Ba2Ir3Pt (C2/m)

This crystal was derived from EuPt2 (Fd-3m) by replacing 75% of the Pt by Ir in an ordered pattern, then replacing Eu by Ba, then rearranging the Ir and Pt atoms into a pattern of space group C2/m.

Method
The geometry is from r2SCAN (VASP, 520 eV cutoff) under symmetry constraints. Values from PBEsol (Quantum ESPRESSO) and the machine-learned potential PET-OMat-S follow a separate relaxation.

Computing times, on virtual CPUs of a shared Intel Xeon server
Method | k-points | One run
r2SCAN (VASP) | 6×6×6 | not given
r2SCAN (GPAW) | 6×6×6 | 23 min on 8 CPUs
PBEsol (Quantum ESPRESSO) | 6×6×6 | not given
v2-sregTM (VASP) | 6×6×6 | not given
PET-OMat-S | n/a | under 1 s on 1 CPU
One run is the wall time to compute the 12-atom cell from scratch, at fixed geometry with those k-points, plus any analysis of its bands, orbitals and charges, which differs between methods.

The density of states is a broadened average over interpolated bands, and can be 20% or more from the value at the Fermi level itself.

Structure
The crystal is monoclinic (C2/m). Its primitive cell in POSCAR format:
Ba2Ir3Pt
1.0
3.9621 3.9514 -0.0562
-0.0553 4.0189 3.8937
7.7512 -4.038 3.9341
Ba Ir Pt
4 6 2
Direct
0.7527 0.1281 0.3753
0.7468 0.6236 0.8767
0.5011 0.7524 0.2513
0.4952 0.248 0.7528
0.124 0.188 0.064
0.124 0.688 0.564
0.124 0.688 0.064
0.624 0.188 0.064
0.1334 0.4432 0.3099
0.1146 0.9328 0.8182
0.124 0.188 0.564
0.624 0.688 0.564

Properties
Property | Method and value
Formation energy (eV/atom) | r2SCAN gives −0.330, PBEsol gives −0.201, PET-OMat-S gives −0.185
Volume per atom (Å³) | r2SCAN gives 20.57, PBEsol gives 19.97, PET-OMat-S gives 21.18
Bulk modulus (GPa) | PET-OMat-S gives 115
Density of states within 0.4 eV of E_F (states/eV per atom) | r2SCAN gives 0.83, PBEsol gives 0.93

It has no band gap in r2SCAN, and the states at the Fermi level are mainly Ir d. In GPAW, r2SCAN gives a formation energy of −0.262 eV/atom.

Stability
At 0 K, PET-OMat-S finds it unstable, with imaginary vibration at the zone centre (down to 46i cm⁻¹). In r2SCAN another ordering, of space group Cm, lies 4 meV/atom lower.